Relaxed structures: Al2Cu

Biaxial strain was applied to Al2Cu in the (0001) plane. Positive strain is tensile. Indices refer to the conventional cell of the ordered crystal (P-3m1). On the cubic axes of the simpler crystal in which Al and Cu aren't told apart, (0001) is of the type {111}. The atoms and the rest of the lattice relaxed, so that the only stress is the imposed one.

Al2Cu (P-3m1), -1.2% biaxial strain in the (0001) plane, relaxed in PBE (VASP):
{"group": "P-3m1", "cell": {"a": 2.825, "c": 6.294}, "sites": [["Al", "2d", "1/3", "2/3", 0.3171], ["Cu", "1a", 0, 0, 0]]}

Al2Cu (P-3m1), +1.2% biaxial strain in the (0001) plane, relaxed in PBE (VASP):
{"group": "P-3m1", "cell": {"a": 2.893, "c": 6.217}, "sites": [["Al", "2d", "1/3", "2/3", 0.3158], ["Cu", "1a", 0, 0, 0]]}

Al2Cu (P-3m1), +2.4% biaxial strain in the (0001) plane, relaxed in PBE (VASP):
{"group": "P-3m1", "cell": {"a": 2.928, "c": 6.174}, "sites": [["Al", "2d", "1/3", "2/3", 0.3151], ["Cu", "1a", 0, 0, 0]]}

Al2Cu (P-3m1), +2.4% biaxial strain in the (0001) plane, other dimensions held, relaxed in PBE (VASP):
{"group": "P-3m1", "cell": {"a": 2.928, "c": 6.256}, "sites": [["Al", "2d", "1/3", "2/3", 0.3151], ["Cu", "1a", 0, 0, 0]]}
